Relaxed structures: Ba3SiO5

In Ba3SiO5, one Si atom in 8 was replaced by B or Ge. All runs used one cell of 72 atoms, in which the atoms and the lattice relaxed.

Ba3SiO5 (I4/mcm), relaxed in r2SCAN:
{"group": "I4/mcm", "cell": {"a": 7.299, "c": 11.274}, "sites": [["Ba", "4a", 0, 0, 0.25], ["Ba", "8h", 0.1825, 0.3175, 0], ["O", "4c", 0, 0, 0], ["O", "16l", 0.1272, 0.3728, 0.3373], ["Si", "4b", 0, 0.5, 0.25]]}

Ba3SiO5 (I4/mcm), relaxed in r2SCAN+D3(BJ)-ATM:
{"group": "I4/mcm", "cell": {"a": 7.27, "c": 11.252}, "sites": [["Ba", "4a", 0, 0, 0.25], ["Ba", "8h", 0.182, 0.318, 0], ["O", "4c", 0, 0, 0], ["O", "16l", 0.1276, 0.3724, 0.3373], ["Si", "4b", 0, 0.5, 0.25]]}

B substituting for Si in Ba3SiO5 (I4/mcm), 1 in 8, spin-polarized, relaxed in r2SCAN:
{"group": "I-4m2", "cell": {"a": 10.296, "c": 22.426}, "sites": [["B", "2b", 0, 0, 0.5], ["Ba", "8g", 0.2431, 0.2431, 0.5], ["Ba", "8h", 0.2482, 0.2518, 0.75], ["Ba", "8i", 0, 0.1772, 0.6208], ["Ba", "8i", 0, 0.1826, 0.1242], ["Ba", "8i", 0, 0.3154, 0.3758], ["Ba", "8i", 0, 0.3186, 0.8755], ["O", "8i", 0, 0.1175, 0.4596], ["O", "8i", 0, 0.1272, 0.9559], ["O", "8i", 0, 0.1273, 0.794], ["O", "8i", 0, 0.1274, 0.294], ["O", "8i", 0, 0.3724, 0.7061], ["O", "8i", 0, 0.3727, 0.543], ["O", "8i", 0, 0.3728, 0.2059], ["O", "8i", 0, 0.3728, 0.0445], ["O", "16j", 0.2489, 0.2494, 0.6246], ["Si", "2a", 0, 0, 0], ["Si", "2c", 0, 0.5, 0.25], ["Si", "2d", 0, 0.5, 0.75], ["Si", "4e", 0, 0, 0.2501], ["Si", "4f", 0, 0.5, 0.0007]]}

B substituting for Si in Ba3SiO5 (I4/mcm), 1 in 8, spin-polarized, relaxed in PBEsol:
{"group": "I-4m2", "cell": {"a": 10.183, "c": 22.31}, "sites": [["B", "2b", 0, 0, 0.5], ["Ba", "8g", 0.242, 0.242, 0.5], ["Ba", "8h", 0.2483, 0.2517, 0.75], ["Ba", "8i", 0, 0.1765, 0.621], ["Ba", "8i", 0, 0.1821, 0.1241], ["Ba", "8i", 0, 0.3155, 0.3761], ["Ba", "8i", 0, 0.3191, 0.8756], ["O", "8i", 0, 0.1191, 0.4593], ["O", "8i", 0, 0.1289, 0.9553], ["O", "8i", 0, 0.1291, 0.7945], ["O", "8i", 0, 0.1292, 0.2944], ["O", "8i", 0, 0.3705, 0.7056], ["O", "8i", 0, 0.3709, 0.5437], ["O", "8i", 0, 0.371, 0.2054], ["O", "8i", 0, 0.3711, 0.0449], ["O", "16j", 0.2488, 0.2494, 0.6246], ["Si", "2a", 0, 0, 0], ["Si", "2c", 0, 0.5, 0.25], ["Si", "2d", 0, 0.5, 0.75], ["Si", "4e", 0, 0, 0.2501], ["Si", "4f", 0, 0.5, 0.0006]]}

B substituting for Si in Ba3SiO5 (I4/mcm), 1 in 8, spin-polarized, relaxed in r2SCAN+D3(BJ)-ATM:
{"group": "I-4m2", "cell": {"a": 10.257, "c": 22.384}, "sites": [["B", "2b", 0, 0, 0.5], ["Ba", "8g", 0.2435, 0.2435, 0.5], ["Ba", "8h", 0.2483, 0.2517, 0.75], ["Ba", "8i", 0, 0.1769, 0.6209], ["Ba", "8i", 0, 0.1821, 0.1243], ["Ba", "8i", 0, 0.3157, 0.3759], ["Ba", "8i", 0, 0.3191, 0.8754], ["O", "8i", 0, 0.1179, 0.4596], ["O", "8i", 0, 0.1276, 0.9559], ["O", "8i", 0, 0.1277, 0.794], ["O", "8i", 0, 0.1278, 0.294], ["O", "8i", 0, 0.3719, 0.706], ["O", "8i", 0, 0.3723, 0.5431], ["O", "8i", 0, 0.3724, 0.2059], ["O", "8i", 0, 0.3724, 0.0444], ["O", "16j", 0.2489, 0.2495, 0.6246], ["Si", "2a", 0, 0, 0], ["Si", "2c", 0, 0.5, 0.25], ["Si", "2d", 0, 0.5, 0.75], ["Si", "4e", 0, 0, 0.2501], ["Si", "4f", 0, 0.5, 0.0007]]}

Ge substituting for Si in Ba3SiO5 (I4/mcm), 1 in 8, relaxed in r2SCAN:
{"group": "I-4m2", "cell": {"a": 10.327, "c": 22.636}, "sites": [["Ba", "8g", 0.248, 0.248, 0], ["Ba", "8h", 0.2499, 0.2501, 0.25], ["Ba", "8i", 0, 0.1824, 0.1253], ["Ba", "8i", 0, 0.1835, 0.626], ["Ba", "8i", 0, 0.3175, 0.8748], ["Ba", "8i", 0, 0.3191, 0.374], ["Ge", "2b", 0, 0, 0.5], ["O", "8i", 0, 0.1271, 0.7936], ["O", "8i", 0, 0.1271, 0.9565], ["O", "8i", 0, 0.1271, 0.2933], ["O", "8i", 0, 0.1348, 0.4527], ["O", "8i", 0, 0.3727, 0.2066], ["O", "8i", 0, 0.3728, 0.0434], ["O", "8i", 0, 0.3729, 0.5438], ["O", "8i", 0, 0.3729, 0.7065], ["O", "16j", 0.2491, 0.2494, 0.8745], ["Si", "2a", 0, 0, 0], ["Si", "2c", 0, 0.5, 0.25], ["Si", "2d", 0, 0.5, 0.75], ["Si", "4e", 0, 0, 0.2499], ["Si", "4f", 0, 0.5, 0.5001]]}

Ge substituting for Si in Ba3SiO5 (I4/mcm), 1 in 8, relaxed in PBEsol:
{"group": "I-4m2", "cell": {"a": 10.215, "c": 22.522}, "sites": [["Ba", "8g", 0.2479, 0.2479, 0], ["Ba", "8h", 0.2499, 0.2501, 0.25], ["Ba", "8i", 0, 0.1818, 0.1253], ["Ba", "8i", 0, 0.1829, 0.626], ["Ba", "8i", 0, 0.3181, 0.8748], ["Ba", "8i", 0, 0.3197, 0.374], ["Ge", "2b", 0, 0, 0.5], ["O", "8i", 0, 0.1289, 0.7941], ["O", "8i", 0, 0.1289, 0.2939], ["O", "8i", 0, 0.129, 0.956], ["O", "8i", 0, 0.1366, 0.4522], ["O", "8i", 0, 0.3709, 0.2062], ["O", "8i", 0, 0.3709, 0.0439], ["O", "8i", 0, 0.3711, 0.5443], ["O", "8i", 0, 0.3711, 0.706], ["O", "16j", 0.2491, 0.2494, 0.8744], ["Si", "2a", 0, 0, 0], ["Si", "2c", 0, 0.5, 0.25], ["Si", "2d", 0, 0.5, 0.75], ["Si", "4e", 0, 0, 0.2499], ["Si", "4f", 0, 0.5, 0.5001]]}

Ge substituting for Si in Ba3SiO5 (I4/mcm), 1 in 8, relaxed in r2SCAN+D3(BJ)-ATM:
{"group": "I-4m2", "cell": {"a": 10.286, "c": 22.594}, "sites": [["Ba", "8g", 0.248, 0.248, 0], ["Ba", "8h", 0.2499, 0.2501, 0.25], ["Ba", "8i", 0, 0.1819, 0.1253], ["Ba", "8i", 0, 0.183, 0.626], ["Ba", "8i", 0, 0.318, 0.8749], ["Ba", "8i", 0, 0.3196, 0.374], ["Ge", "2b", 0, 0, 0.5], ["O", "8i", 0, 0.1275, 0.7936], ["O", "8i", 0, 0.1276, 0.9565], ["O", "8i", 0, 0.1276, 0.2934], ["O", "8i", 0, 0.1353, 0.4527], ["O", "8i", 0, 0.3722, 0.2066], ["O", "8i", 0, 0.3723, 0.0434], ["O", "8i", 0, 0.3725, 0.5438], ["O", "8i", 0, 0.3725, 0.7065], ["O", "16j", 0.2492, 0.2495, 0.8745], ["Si", "2a", 0, 0, 0], ["Si", "2c", 0, 0.5, 0.25], ["Si", "2d", 0, 0.5, 0.75], ["Si", "4e", 0, 0, 0.2499], ["Si", "4f", 0, 0.5, 0.5001]]}

Ge substituting for Si in Ba3SiO5 (I4/mcm), 1 in 8, relaxed in HSE06:
{"group": "I-4m2", "cell": {"a": 10.331, "c": 22.584}, "sites": [["Ba", "8g", 0.2477, 0.2477, 0], ["Ba", "8h", 0.2498, 0.2502, 0.25], ["Ba", "8i", 0, 0.1834, 0.1254], ["Ba", "8i", 0, 0.1845, 0.626], ["Ba", "8i", 0, 0.3165, 0.8748], ["Ba", "8i", 0, 0.318, 0.3741], ["Ge", "2b", 0, 0, 0.5], ["O", "8i", 0, 0.1267, 0.7938], ["O", "8i", 0, 0.1268, 0.2934], ["O", "8i", 0, 0.1268, 0.9564], ["O", "8i", 0, 0.1342, 0.4526], ["O", "8i", 0, 0.3731, 0.0434], ["O", "8i", 0, 0.3731, 0.2065], ["O", "8i", 0, 0.3733, 0.544], ["O", "8i", 0, 0.3733, 0.7064], ["O", "16j", 0.249, 0.2494, 0.8744], ["Si", "2a", 0, 0, 0], ["Si", "2c", 0, 0.5, 0.25], ["Si", "2d", 0, 0.5, 0.75], ["Si", "4e", 0, 0, 0.2499], ["Si", "4f", 0, 0.5, 0.5002]]}
